Computed properties of In2AlN2As (Pm)

This crystal was built from In2AlN2P (Pm; itself made from InN by substitution) by replacing P by As.

PBEsol: plane-wave DFT, gave the structure
PET-OMat-S: machine-learned potential, relaxed for itself

Computing times, on virtual CPUs of a shared Intel Xeon (Granite Rapids) server
Method | k-points | One run
PBEsol | 5×9×4 | 3 min on 1 CPU
PET-OMat-S | n/a | under 1 s on 1 CPU
One run is the wall time to compute the 12-atom cell from scratch, at fixed geometry with those k-points, plus any analysis of its bands, orbitals and charges, which differs between methods.

The density of states is a broadened average over interpolated bands, and can be 20% or more from the value at the Fermi level itself.

data_In2AlN2As
_symmetry_space_group_name_H-M 'Pm'
_symmetry_Int_Tables_number 6
_cell_length_a 6.357
_cell_length_b 3.543
_cell_length_c 9.031
_cell_angle_alpha 90
_cell_angle_beta 93.37
_cell_angle_gamma 90
loop_
_atom_site_label
_atom_site_fract_x
_atom_site_fract_y
_atom_site_fract_z
N1 0.9691 0 0.7247
N2 0.6361 0 0.0966
N3 0.8581 0.5 0.4308
N4 0.1678 0.5 0.0515
Al1 0.4878 0.5 0.0464
Al2 0.8802 0.5 0.6415
As1 0.3407 0 0.4226
As2 0.5608 0.5 0.7864
In1 0.9659 0 0.9758
In2 0.3006 0 0.6975
In3 0.7066 0 0.3376
In4 0.1263 0.5 0.2885

Property | Method and value
Formation energy (eV/atom) | PBEsol gives −0.132, PET-OMat-S gives −0.124
Volume per atom (Å³) | PBEsol gives 16.92, PET-OMat-S gives 17.57
Bulk modulus (GPa) | PET-OMat-S gives 85
Density of states within 0.4 eV of E_F (states/eV per atom) | PBEsol gives 0.12

It has no band gap in PBEsol.

At 0 K, PET-OMat-S finds no imaginary vibration in a supercell of 24 atoms.